Ni2SnBi (P-6m2)

Ni2SnBi was modelled from Cu2SnBi (P-6m2; itself made from SnCu by substitution) by replacing Cu by Ni.

We optimised the atoms and lattice with plane-wave PBEsol in VASP, keeping the symmetry. For comparison we relaxed it with the machine-learned potential MACE-MPA-0.

Computing times, on virtual CPUs of a shared server
Method | k-points | One run
PBEsol (VASP) | 11×11×8 | 48 s on 1 CPU
MACE-MPA-0 | n/a | under 1 s on 1 CPU
One run is the wall time to compute the 4-atom cell from scratch, at fixed geometry with those k-points, plus any analysis of its bands, orbitals and charges, which differs between methods.

The properties listed below are for a state with no moment on Ni. The plasma energy is the unscreened one, from the bands' slopes on the Fermi surface, which was sampled on a fine grid of its own, and not on the k-mesh. It is not the plasmon's energy, which is shifted by transitions between bands. Among metals that have been measured, Drude fits to optical data mostly come within 10% of such values for simple and noble metals. They are up to about 40% lower for transition metals and their compounds, and lower still for strongly correlated ones. The mean over directions is a root mean square. Spin-orbit coupling can matter with Bi: in tests on metals with 5d elements, it lowered the plasma energy by 5% typically and 17% at most. The product ρλ of resistivity and mean free path follows from the Fermi surface alone, which was sampled on a fine grid of its own, and not on the k-mesh. It assumes one mean free path λ for all electrons, and gives neither ρ nor λ by itself. The smaller it is, the less resistivity a thin film's or wire's surfaces add. As a guide to real films it is rough: among metals that have been measured, fits to resistivity against thickness match it for some, and are larger for most, at times tenfold. The mean over directions is a harmonic one, and can be far from the value in any one direction: here the values in the basal plane and along c differ by a factor of up to 1.9. Spin-orbit coupling can matter with Bi: in tests on W and Pt, it raised ρλ by 10 to 25%.

Hexagonal, P-6m2 (No. 187), with a = 4.006 Å, c = 5.098 Å
Ni 2g (0, 0, 0.257)
Sn 1f (2/3, 1/3, 1/2)
Bi 1c (1/3, 2/3, 0)

At 0 K, PBEsol finds no imaginary vibration at the zone centre.

Property | Method and value
Formation energy (eV/atom) | PBEsol gives −0.183, MACE-MPA-0 gives −0.116
Volume per atom (Å³) | PBEsol gives 17.71, MACE-MPA-0 gives 18.77
Drude plasma energy (mean over directions), in eV | PBEsol gives 6.00
Resistivity times mean free path, ρλ (mean over directions), in 10⁻¹⁶ Ω m² | PBEsol gives 9.84

It has no band gap in PBEsol, and the states at the Fermi level are mainly Ni d.